Computed properties of Li4Ge4As3P (R3m)

This crystal was modelled from NaGeP (R3m) by replacing Na by Li, then replacing 75% of the P by As in an ordered pattern.

Method
We optimised the atoms and lattice with plane-wave r2SCAN in our DFT code, keeping the symmetry. For comparison we relaxed it with the hybrid HSE06 (our DFT code), PBEsol (our DFT code) and the machine-learned potential PET-OMat-S.

Computing times, on virtual CPUs of a shared AMD EPYC server
Method | k-points | One run
r2SCAN (our DFT code) | 5×5×5 | 61 s on 1 CPU
PBEsol (our DFT code) | 5×5×5 | 36 s on 1 CPU
r2SCAN+D3(BJ) (VASP) | 5×5×5 | not given
HSE06 (our DFT code) | 5×5×5 | 66 s on 6 CPUs
PET-OMat-S | n/a | under 1 s on 1 CPU
One run is the wall time to compute the 12-atom cell from scratch, at fixed geometry with those k-points, plus any analysis of its bands, orbitals and charges, which differs between methods.

The formation energy's elemental references include orthorhombic P.

Structure
The crystal is trigonal, R3m (No. 160, hexagonal axes), with a = 7.398 Å, c = 15.180 Å. Its sites are Li 9b (0.3154, 0.1577, 0.1683), 3a (0, 0, 0.4969); As 9b (0.0050, 0.5025, 0.2825); P 3a (0, 0, 0.2930); Ge 9b (0.1660, 0.3321, 0.0331), 3a (0, 0, 0.7040).

Properties
Property | r2SCAN | HSE06 | PBEsol | PET-OMat-S
Band gap (eV) | 0.18 | 0.44 | 0.04 | n/a
Formation energy (eV/atom) | −0.349 | −0.333 | −0.303 | −0.315
Volume per atom (Å³) | 19.99 | 19.90 | 19.25 | 19.98
Bulk modulus (GPa) | n/a | n/a | n/a | 33
Harmonic-mean electron mass (m_e) | n/a | 0.307 | n/a | n/a
Harmonic-mean hole mass (m_e) | n/a | 0.35 | n/a | n/a

The r2SCAN gap is so narrow that the bands may be crossed or inverted.

Stability
At 0 K, r2SCAN finds a vibration that is very soft or unstable.